Trigonal Be2Zn4S5Se from first principles

This crystal was built from Mg2Zn4S5Se (P3m1; itself made from ZnS by substitution) by replacing Mg by Be.

How was it computed?
The geometry is from r2SCAN (our DFT code, 500 eV cutoff) under symmetry constraints. Single-point runs followed with G0W0@r2SCAN (VASP). Values from PBEsol (our DFT code) follow a separate relaxation.

Computing times, on virtual CPUs of a shared AMD EPYC server
Method | k-points | One run
r2SCAN (our DFT code) | 8×8×1 | 57 s on 1 CPU
PBEsol (our DFT code) | 8×8×1 | 24 s on 1 CPU
r2SCAN (our DFT code, second run) | 8×8×1 | 28 s on 1 CPU
HSE06 (our DFT code) | 4×4×1 | 76 s on 1 CPU
G0W0@r2SCAN (VASP) | 4×4×1 | not given
evGW0@r2SCAN (VASP) | 4×4×1 | not given
One run is the wall time to compute the 12-atom cell from scratch, at fixed geometry with those k-points, plus any analysis of its bands, orbitals and charges, which differs between methods.

The G0W0@r2SCAN gap is rough, as its basis and k-mesh aren't fully converged. The formation energy's elemental references include the S8 molecule.

Where are the atoms?
The crystal is trigonal (P3m1). Its primitive cell in extended XYZ format, in Å:
12
Lattice="3.7212 0 0 -1.8606 3.2227 0 0 0 18.3852" pbc="T T T"
Be 0 0 6.062
Be 0 2.148 0.16
S 1.861 1.074 17.908
S 0 0 8.15
S 1.861 1.074 5.434
S 0 2.148 11.31
S 0 2.148 2.261
Zn 1.861 1.074 15.596
Zn 0 0 12.153
Zn 1.861 1.074 3.111
Zn 0 2.148 8.991
Se 0 0 14.579

Be has 4 S at 2.09 to 2.24 Å.

What does the calculation predict?
Property | r2SCAN | G0W0@r2SCAN | PBEsol
Band gap (eV) | 2.54 | 3.41 | 1.92
Formation energy (eV/atom) | −0.990 | n/a | −0.836
Volume per atom (Å³) | 18.37 | n/a | 18.03
Mean static permittivity | 8.4 | n/a | 8.8
Bulk modulus (GPa) | n/a | n/a | 80
Harmonic-mean electron mass (m_e) | 0.237 | n/a | 0.208

In r2SCAN the gap is direct; the valence edge is mainly Se p; the conduction edge is mainly Zn s and S s. The self-consistent evGW0@r2SCAN in the program VASP gives a band gap of 3.59 eV.

What is known of its stability?
At 0 K, r2SCAN finds no imaginary vibration at the zone centre.